Computed properties of TaMoAs2 (Imm2)

TaMoAs2 was built from NbMoAs2 (Imm2; itself made from NbAs by substitution) by replacing Nb by Ta.

The geometry is from PBE (VASP, 450 eV cutoff) under symmetry constraints. Values from the machine-learned potential PET-OMAD-S follow a separate relaxation.

Computing times, on virtual CPUs of a shared server
Method | k-points | One run
PBE (VASP) | 10×10×10 | 70 s on 1 CPU
r2SCAN (VASP) | 10×10×10 | 97 s on 2 CPUs
PET-OMAD-S | n/a | under 1 s on 1 CPU
One run is the wall time to compute the 4-atom cell from scratch, at fixed geometry with those k-points, plus any analysis of its bands, orbitals and charges, which differs between methods.

The plasma energy is the unscreened one, from the bands' slopes on the Fermi surface, which was sampled on a fine grid of its own, and not on the k-mesh. It is not the plasmon's energy, which is shifted by transitions between bands. Among metals that have been measured, Drude fits to optical data mostly come within 10% of such values for simple and noble metals. They are up to about 40% lower for transition metals and their compounds, and lower still for strongly correlated ones. The mean over directions is a root mean square. Spin-orbit coupling can matter with Ta: in tests on metals with 5d elements, it lowered the plasma energy by 5% typically and 17% at most. The product ρλ of resistivity and mean free path follows from the Fermi surface alone, which was sampled on a fine grid of its own, and not on the k-mesh. It assumes one mean free path λ for all electrons, and gives neither ρ nor λ by itself. The smaller it is, the less resistivity a thin film's or wire's surfaces add. As a guide to real films it is rough: among metals that have been measured, fits to resistivity against thickness match it for some, and are larger for most, at times tenfold. The mean over directions is a harmonic one. Spin-orbit coupling can matter with Ta: in tests on W and Pt, it raised ρλ by 10 to 25%.

Method | Formation energy (eV/atom) | Volume per atom (Å³) | Drude plasma energy (mean over directions), in eV | Resistivity times mean free path, ρλ (mean over directions), in 10⁻¹⁶ Ω m²
PBE | −0.362 | 17.01 | 3.57 | 18.9
PET-OMAD-S | −0.432 | 16.43 | n/a | n/a

It has no band gap in PBE, and the states at the Fermi level are mainly Mo d and Ta d.

At 0 K, PBE finds no imaginary vibration at the zone centre.

data_TaMoAs2
_symmetry_space_group_name_H-M 'Imm2'
_symmetry_Int_Tables_number 44
_cell_length_a 3.393
_cell_length_b 3.454
_cell_length_c 11.611
_cell_angle_alpha 90
_cell_angle_beta 90
_cell_angle_gamma 90
loop_
_atom_site_label
_atom_site_fract_x
_atom_site_fract_y
_atom_site_fract_z
As1 0 0 0.9161
As2 0.5 0 0.1701
Ta1 0 0 0.5001
Mo1 0 0.5 0.2477